NbRu4CuAl4 (Amm2)

The starting structure is that of RuAl (Pm-3m), with 1/5 of the Ru replaced by Cu and 1/5 of the Al replaced by Nb in one ordered arrangement.

How was it computed?
The geometry is from r2SCAN (our DFT code, 500 eV cutoff) under symmetry constraints. Single-point runs followed with the hybrid HSE06 (our DFT code). Values from PBEsol (our DFT code) follow a separate relaxation.

Computing times, on virtual CPUs of a shared AMD EPYC server
Method | k-points | One run
r2SCAN (our DFT code) | 11×8×8 | 3.1 min on 1 CPU
r2SCAN (VASP) | 11×8×8 | not given
PBEsol (our DFT code) | 11×8×8 | 1.8 min on 1 CPU
r2SCAN+SOC (our DFT code) | 11×8×8 | 3.2 min on 4 CPUs
HSE06 (our DFT code) | 10×8×8 | 2.1 min on 12 CPUs
One run is the wall time to compute the 10-atom cell from scratch, at fixed geometry with those k-points, plus any analysis of its bands, orbitals and charges, which differs between methods.

HSE06 tends to make a metal's bands too wide and its moments too large, so a GGA is often nearer to measurement. The density of states is a broadened average over interpolated bands, and can be 20% or more from the value at the Fermi level itself.

Where are the atoms?
{"space_group": "Amm2 (No. 38)", "abc_angstrom": [3.099, 4.22, 21.013], "angles": [90, 90, 90], "sites": [["Al", "2a", 0, 0, 0.6041], ["Al", "2a", 0, 0, 0.199], ["Al", "2a", 0, 0, 0.7985], ["Al", "2a", 0, 0, 0.3992], ["Cu", "2b", 0.5, 0, 0.2996], ["Nb", "2a", 0, 0, 0.0001], ["Ru", "2b", 0.5, 0, 0.1011], ["Ru", "2b", 0.5, 0, 0.7054], ["Ru", "2b", 0.5, 0, 0.8937], ["Ru", "2b", 0.5, 0, 0.4993]]}

What does the calculation predict?
Property | Method and value
Formation energy (eV/atom) | r2SCAN gives −0.649, PBEsol gives −0.568
Volume per atom (Å³) | r2SCAN gives 13.74, PBEsol gives 13.61
Bulk modulus (GPa) | PBEsol gives 208
Density of states at E_F (states/eV per atom) | r2SCAN gives 0.32, HSE06 gives 0.19, PBEsol gives 0.37
Shear modulus (GPa) | PBEsol gives 101
Debye temperature from elasticity (K) | PBEsol gives 489

It has no band gap in r2SCAN. It has none in HSE06 either.

What is known of its stability?
At 0 K, PBEsol finds no imaginary vibration at the zone centre.